Relaxed structures: PtNi5

A uniaxial stress strained PtNi5 along [001]. Positive strain is tensile. Indices refer to the conventional cell of the ordered crystal (Pmmm). On the cubic axes of the simpler crystal in which Ni and Pt aren't told apart, [001] is of the type <110>. The atoms and the rest of the lattice relaxed, so that the only stress is the imposed one.

PtNi5 (Pmmm), -1% uniaxial strain along [001], spin-polarized, relaxed in PBE (VASP):
{"group": "Pmmm", "cell": {"a": 2.601, "b": 3.559, "c": 7.625}, "sites": [["Ni", "1h", 0.5, 0.5, 0.5], ["Ni", "2q", 0, 0, 0.3413], ["Ni", "2t", 0.5, 0.5, 0.1806], ["Pt", "1a", 0, 0, 0]]}

PtNi5 (Pmmm), -2% uniaxial strain along [001], spin-polarized, relaxed in PBE (VASP):
{"group": "Pmmm", "cell": {"a": 2.601, "b": 3.582, "c": 7.548}, "sites": [["Ni", "1h", 0.5, 0.5, 0.5], ["Ni", "2q", 0, 0, 0.3413], ["Ni", "2t", 0.5, 0.5, 0.1797], ["Pt", "1a", 0, 0, 0]]}

PtNi5 (Pmmm), -3% uniaxial strain along [001], spin-polarized, relaxed in PBE (VASP):
{"group": "Pmmm", "cell": {"a": 2.602, "b": 3.604, "c": 7.471}, "sites": [["Ni", "1h", 0.5, 0.5, 0.5], ["Ni", "2q", 0, 0, 0.3413], ["Ni", "2t", 0.5, 0.5, 0.1788], ["Pt", "1a", 0, 0, 0]]}

PtNi5 (Pmmm), -3% uniaxial strain along [001], other dimensions held, spin-polarized, relaxed in PBE (VASP):
{"group": "Pmmm", "cell": {"a": 2.6, "b": 3.536, "c": 7.471}, "sites": [["Ni", "1h", 0.5, 0.5, 0.5], ["Ni", "2q", 0, 0, 0.3414], ["Ni", "2t", 0.5, 0.5, 0.18], ["Pt", "1a", 0, 0, 0]]}
